Crystal record: Mn3RhAs (P-4m2)

This crystal was modelled from Mn3PtN (Pm-3m) by replacing N by As, then replacing Pt by Rh.

Our DFT code relaxed the cell in PBEsol, with our DFT code's soft PAW datasets, plane waves to 420 eV, Gaussian smearing of 0.1 eV. That geometry also served for LDA+SOC (VASP). A copy was also relaxed with LDA (VASP).

Computing times, on virtual CPUs of a shared AMD EPYC server
Method | k-points | One run
PBEsol (our DFT code) | 8×8×3 | 72 s on 1 CPU
LDA+SOC (VASP) | 8×8×3 | not given
LDA (VASP) | 8×8×3 | not given
PBEsol+DMFT (w2dynamics) | 10×10×8 | not given
One run is the wall time to compute the 10-atom cell from scratch, at fixed geometry with those k-points, plus any analysis of its bands, orbitals and charges, which differs between methods. DMFT's k-points and times are for primitive cells, which can have fewer atoms, and one run covers its bands and all the iterations of its loop.

The formation energy's elemental references include antiferromagnetic fcc Mn. The density of states is a broadened average over interpolated bands, and can be 20% or more from the value at the Fermi level itself. Bulk Mn3RhAs was computed with one antiparallel order, which can lower its symmetry. At its relaxed geometry under PBEsol, the parallel order ends within 15 meV per magnetic atom, so the true order is left open.

Method | Formation energy (eV/atom) | Volume per atom (Å³) | Density of states within 0.4 eV of E_F (states/eV per atom)
PBEsol | 0.442 | 16.83 | 0.89
LDA+SOC | n/a | n/a | 1.12
LDA | 0.519 | 15.11 | 1.47

It has no band gap in PBEsol, and the states at the Fermi level are mainly Mn d. r2SCAN in our DFT code has no result, as it relaxes the crystal to another structure. r2SCAN-L in the program VASP has no result, as it failed a test of convergence. Dynamical mean-field theory (PBEsol+DMFT in w2dynamics; U = 6 eV and J = 0.76 eV on Mn d; U = 4.5 eV and J = 0.67 eV on Rh d; a static U of 2 eV on As p) describes the paramagnet at 600 K. Such results depend on U and J, and some true Mott insulators stay metals. The paramagnet is a bad metal, in which d electrons of Mn scatter too strongly to form quasiparticles, so it has no mass enhancement. It has unscreened d moments of up to 3.3 μB.

At 0 K, PBEsol finds it unstable, with imaginary vibration at the zone centre (down to 45i cm⁻¹). In PBEsol it is unstable against its elements.

The crystal is tetragonal (P-4m2). Its 10-atom cell in fractional coordinates:
a, b, c = 3.875, 3.875, 11.208 Å; α, β, γ = 90°, 90°, 90°
As 0.5 0.5 0.25
As 0.5 0.5 0.75
Mn 0 0.5 0.3679
Mn 0.5 0 0.1321
Mn 0.5 0.5 0
Mn 0 0.5 0.8679
Mn 0.5 0 0.6321
Mn 0.5 0.5 0.5
Rh 0 0 0
Rh 0 0 0.5